Relaxed structures: TaSTe

The amount of Nb in TaSTe was varied, by putting it in place of one Ta atom (next to 6 Te) in cells of 24 and 12 atoms. In each cell the atoms and the lattice relaxed.

Nb substituting for Ta (next to 6 Te) in TaSTe (P-6m2), 12.5% Nb, relaxed in rev-vdW-DF2 (VASP) (doubtful: the cells may differ in a second way, such as a distortion that only some of them made, so their differences needn't come from the stated change):
{"group": "P-6m2", "cell": {"a": 6.841, "c": 13.31}, "sites": [["Nb", "1b", 0, 0, 0.5], ["S", "2g", 0, 0, 0.1151], ["S", "6n", 0.5001, 0.0002, 0.1154], ["Ta", "1e", "2/3", "1/3", 0], ["Ta", "3j", 0.167, 0.334, 0], ["Ta", "3k", 0.0203, 0.5102, 0.5], ["Te", "2i", "2/3", "1/3", 0.3584], ["Te", "6n", 0.1665, 0.333, 0.3482]]}

Nb substituting for Ta (next to 6 Te) in TaSTe (P-6m2), 25% Nb, relaxed in rev-vdW-DF2 (VASP) (doubtful):
12
Lattice="3.4234 0 0 -1.7117 2.9648 0 0 0 26.586" pbc="T T T"
S 0 1.977 1.525
Te 1.712 0.988 4.668
Nb 0 1.977 6.647
Te 1.712 0.988 8.625
S 0 1.977 11.768
Ta 1.712 0.988 13.302
S 0 1.977 14.837
Te 1.712 0.988 17.958
Ta 0 1.977 19.94
Te 1.712 0.988 21.921
S 0 1.977 25.042
Ta 1.712 0.988 26.577
